Relaxed structures: PtSn

Films of PtSn with (11-20) faces were cut to different thicknesses. Each has the bulk's composition, and bare surfaces. The in-plane lattice was held at the bulk's, and all atoms relaxed.

The (11-20) surface of PtSn (P63/mmc), 4.1 Å film, relaxed in PBEsol (VASP):
8
Lattice="5.4408 0 0 0 7.1445 0 0 0 15.0622" pbc="T T F"
Sn 1.36 1.786 6.058
Sn 4.081 5.359 6.058
Pt 0 0 7.532
Pt 2.72 0 7.532
Pt 0 3.572 7.53
Pt 2.72 3.572 7.53
Sn 4.081 1.787 9.004
Sn 1.36 5.358 9.004

The (11-20) surface of PtSn (P63/mmc), 6.2 Å film, relaxed in PBEsol (VASP):
12
Lattice="5.4408 0 0 0 7.1445 0 0 0 17.1245" pbc="T T F"
Sn 1.36 1.259 6.52
Sn 4.081 5.885 6.52
Pt 0 3.572 6.64
Pt 2.72 3.572 6.64
Pt 0 0 8.562
Pt 2.72 0 8.562
Sn 4.081 2.357 8.562
Sn 1.36 4.787 8.562
Pt 0 3.572 10.484
Pt 2.72 3.572 10.484
Sn 1.36 1.259 10.604
Sn 4.081 5.885 10.604

The (11-20) surface of PtSn (P63/mmc), 8.2 Å film, relaxed in PBEsol (VASP):
16
Lattice="5.4408 0 0 0 7.1445 0 0 0 19.1867" pbc="T T F"
Sn 1.36 1.279 6.437
Sn 4.081 5.865 6.437
Pt 0 3.572 6.727
Pt 2.72 3.572 6.727
Pt 0 0 8.461
Pt 2.72 0 8.461
Sn 4.081 2.363 8.645
Sn 1.36 4.781 8.645
Sn 1.36 1.209 10.541
Sn 4.081 5.935 10.541
Pt 0 3.572 10.726
Pt 2.72 3.572 10.726
Pt 0 0 12.46
Pt 2.72 0 12.46
Sn 4.081 2.293 12.75
Sn 1.36 4.852 12.75
